Relaxed structures: Sr2PdIn2Sn4

In Sr2PdIn2Sn4, one Sr atom in 8 was replaced by Ba or La. All runs used one cell of 36 atoms, in which the atoms and the lattice relaxed.

Sr2PdIn2Sn4 (I4/mmm), relaxed in r2SCAN+SOC (our DFT code):
{"group": "I4/mmm", "cell": {"a": 7.079, "c": 9.802}, "sites": [["In", "4e", 0, 0, 0.2789], ["Pd", "2a", 0, 0, 0], ["Sn", "8h", 0.2262, 0.2262, 0.5], ["Sr", "4d", 0, 0.5, 0.25]]}

Sr2PdIn2Sn4 (I4/mmm), relaxed in HSE06 (our DFT code):
{"group": "I4/mmm", "cell": {"a": 7.065, "c": 9.849}, "sites": [["In", "4e", 0, 0, 0.2778], ["Pd", "2a", 0, 0, 0], ["Sn", "8h", 0.226, 0.226, 0.5], ["Sr", "4d", 0, 0.5, 0.25]]}

Sr2PdIn2Sn4 (I4/mmm), relaxed in HISS (our DFT code):
{"group": "I4/mmm", "cell": {"a": 7.047, "c": 9.816}, "sites": [["In", "4e", 0, 0, 0.2786], ["Pd", "2a", 0, 0, 0], ["Sn", "8h", 0.2253, 0.2253, 0.5], ["Sr", "4d", 0, 0.5, 0.25]]}

Sr2PdIn2Sn4 (I4/mmm), relaxed in rev-vdW-DF2 (CP2K):
{"group": "I4/mmm", "cell": {"a": 7.181, "c": 9.887}, "sites": [["In", "4e", 0, 0, 0.2768], ["Pd", "2a", 0, 0, 0], ["Sn", "8h", 0.2278, 0.2278, 0.5], ["Sr", "4d", 0, 0.5, 0.25]]}

Ba substituting for Sr in Sr2PdIn2Sn4 (I4/mmm), 1 in 8, relaxed in r2SCAN (our DFT code):
{"group": "I-42m", "cell": {"a": 10.023, "c": 19.689}, "sites": [["Ba", "2b", 0, 0, 0.5], ["In", "8i", 0.2461, 0.2461, 0.0157], ["In", "8i", 0.2477, 0.2477, 0.2372], ["Pd", "8i", 0.2441, 0.2441, 0.3766], ["Sn", "16j", 0.0194, 0.2472, 0.1257], ["Sn", "16j", 0.0289, 0.2545, 0.6264], ["Sr", "2a", 0, 0, 0], ["Sr", "4c", 0, 0.5, 0], ["Sr", "4d", 0, 0.5, 0.25], ["Sr", "4e", 0, 0, 0.2525]]}

Ba substituting for Sr in Sr2PdIn2Sn4 (I4/mmm), 1 in 8, relaxed in PBEsol (our DFT code):
{"group": "I-42m", "cell": {"a": 9.899, "c": 19.517}, "sites": [["Ba", "2b", 0, 0, 0.5], ["In", "8i", 0.2459, 0.2459, 0.0152], ["In", "8i", 0.2478, 0.2478, 0.2377], ["Pd", "8i", 0.2435, 0.2435, 0.3767], ["Sn", "16j", 0.0183, 0.2467, 0.126], ["Sn", "16j", 0.0286, 0.2545, 0.6261], ["Sr", "2a", 0, 0, 0], ["Sr", "4c", 0, 0.5, 0], ["Sr", "4d", 0, 0.5, 0.25], ["Sr", "4e", 0, 0, 0.253]]}

Ba substituting for Sr in Sr2PdIn2Sn4 (I4/mmm), 1 in 8, relaxed in r2SCAN+SOC (our DFT code):
{"group": "I-42m", "cell": {"a": 10.027, "c": 19.658}, "sites": [["Ba", "2b", 0, 0, 0.5], ["In", "8i", 0.246, 0.246, 0.0158], ["In", "8i", 0.2476, 0.2476, 0.237], ["Pd", "8i", 0.2439, 0.2439, 0.3766], ["Sn", "16j", 0.0192, 0.2473, 0.1258], ["Sn", "16j", 0.0289, 0.2546, 0.6264], ["Sr", "2a", 0, 0, 0], ["Sr", "4c", 0, 0.5, 0], ["Sr", "4d", 0, 0.5, 0.25], ["Sr", "4e", 0, 0, 0.2524]]}

Ba substituting for Sr in Sr2PdIn2Sn4 (I4/mmm), 1 in 8, relaxed in HSE06 (our DFT code):
{"group": "I-42m", "cell": {"a": 10.004, "c": 19.748}, "sites": [["Ba", "2b", 0, 0, 0.5], ["In", "8i", 0.2461, 0.2461, 0.0153], ["In", "8i", 0.2479, 0.2479, 0.2376], ["Pd", "8i", 0.2441, 0.2441, 0.3766], ["Sn", "16j", 0.0195, 0.247, 0.1258], ["Sn", "16j", 0.0289, 0.2542, 0.6263], ["Sr", "2a", 0, 0, 0], ["Sr", "4c", 0, 0.5, 0], ["Sr", "4d", 0, 0.5, 0.25], ["Sr", "4e", 0, 0, 0.2526]]}

Ba substituting for Sr in Sr2PdIn2Sn4 (I4/mmm), 1 in 8, relaxed in rev-vdW-DF2 (CP2K):
{"group": "I-42m", "cell": {"a": 10.172, "c": 19.803}, "sites": [["Ba", "2b", 0, 0, 0.5], ["In", "8i", 0.2443, 0.2443, 0.0154], ["In", "8i", 0.2469, 0.2469, 0.2387], ["Pd", "8i", 0.2395, 0.2395, 0.3777], ["Sn", "16j", 0.0144, 0.2456, 0.1265], ["Sn", "16j", 0.03, 0.2568, 0.6262], ["Sr", "2a", 0, 0, 0], ["Sr", "4c", 0, 0.5, 0], ["Sr", "4d", 0, 0.5, 0.25], ["Sr", "4e", 0, 0, 0.2544]]}

La substituting for Sr in Sr2PdIn2Sn4 (I4/mmm), 1 in 8, relaxed in r2SCAN (our DFT code):
{"group": "I-42m", "cell": {"a": 10.009, "c": 19.517}, "sites": [["In", "8i", 0.2468, 0.2468, 0.5137], ["In", "8i", 0.2488, 0.2488, 0.7347], ["La", "2b", 0, 0, 0.5], ["Pd", "8i", 0.2427, 0.2427, 0.8741], ["Sn", "16j", 0.0178, 0.2448, 0.6244], ["Sn", "16j", 0.0287, 0.2518, 0.1245], ["Sr", "2a", 0, 0, 0], ["Sr", "4c", 0, 0.5, 0], ["Sr", "4d", 0, 0.5, 0.25], ["Sr", "4e", 0, 0, 0.2474]]}

La substituting for Sr in Sr2PdIn2Sn4 (I4/mmm), 1 in 8, relaxed in PBEsol (our DFT code):
{"group": "I-42m", "cell": {"a": 9.885, "c": 19.368}, "sites": [["In", "8i", 0.2461, 0.2461, 0.5131], ["In", "8i", 0.2487, 0.2487, 0.7352], ["La", "2b", 0, 0, 0.5], ["Pd", "8i", 0.242, 0.242, 0.874], ["Sn", "16j", 0.0168, 0.2447, 0.6245], ["Sn", "16j", 0.0289, 0.2529, 0.1243], ["Sr", "2a", 0, 0, 0], ["Sr", "4c", 0, 0.5, 0], ["Sr", "4d", 0, 0.5, 0.25], ["Sr", "4e", 0, 0, 0.2468]]}

La substituting for Sr in Sr2PdIn2Sn4 (I4/mmm), 1 in 8, relaxed in r2SCAN+SOC (our DFT code):
{"group": "I-42m", "cell": {"a": 10.013, "c": 19.487}, "sites": [["In", "8i", 0.2467, 0.2467, 0.5138], ["In", "8i", 0.2485, 0.2485, 0.7345], ["La", "2b", 0, 0, 0.5], ["Pd", "8i", 0.2423, 0.2423, 0.8741], ["Sn", "16j", 0.0175, 0.2449, 0.6245], ["Sn", "16j", 0.0289, 0.2521, 0.1245], ["Sr", "2a", 0, 0, 0], ["Sr", "4c", 0, 0.5, 0], ["Sr", "4d", 0, 0.5, 0.25], ["Sr", "4e", 0, 0, 0.2473]]}

La substituting for Sr in Sr2PdIn2Sn4 (I4/mmm), 1 in 8, relaxed in HSE06 (our DFT code):
{"group": "I-42m", "cell": {"a": 9.992, "c": 19.565}, "sites": [["In", "8i", 0.2465, 0.2465, 0.5134], ["In", "8i", 0.2492, 0.2492, 0.7351], ["La", "2b", 0, 0, 0.5], ["Pd", "8i", 0.2425, 0.2425, 0.8742], ["Sn", "16j", 0.0177, 0.2442, 0.6244], ["Sn", "16j", 0.029, 0.2518, 0.1245], ["Sr", "2a", 0, 0, 0], ["Sr", "4c", 0, 0.5, 0], ["Sr", "4d", 0, 0.5, 0.25], ["Sr", "4e", 0, 0, 0.247]]}

La substituting for Sr in Sr2PdIn2Sn4 (I4/mmm), 1 in 8, relaxed in HISS (our DFT code):
{"group": "I-42m", "cell": {"a": 9.968, "c": 19.492}, "sites": [["In", "8i", 0.2469, 0.2469, 0.5137], ["In", "8i", 0.2493, 0.2493, 0.7346], ["La", "2b", 0, 0, 0.5], ["Pd", "8i", 0.2434, 0.2434, 0.874], ["Sn", "16j", 0.0191, 0.2445, 0.6244], ["Sn", "16j", 0.0291, 0.2511, 0.1246], ["Sr", "2a", 0, 0, 0], ["Sr", "4c", 0, 0.5, 0], ["Sr", "4d", 0, 0.5, 0.25], ["Sr", "4e", 0, 0, 0.2475]]}
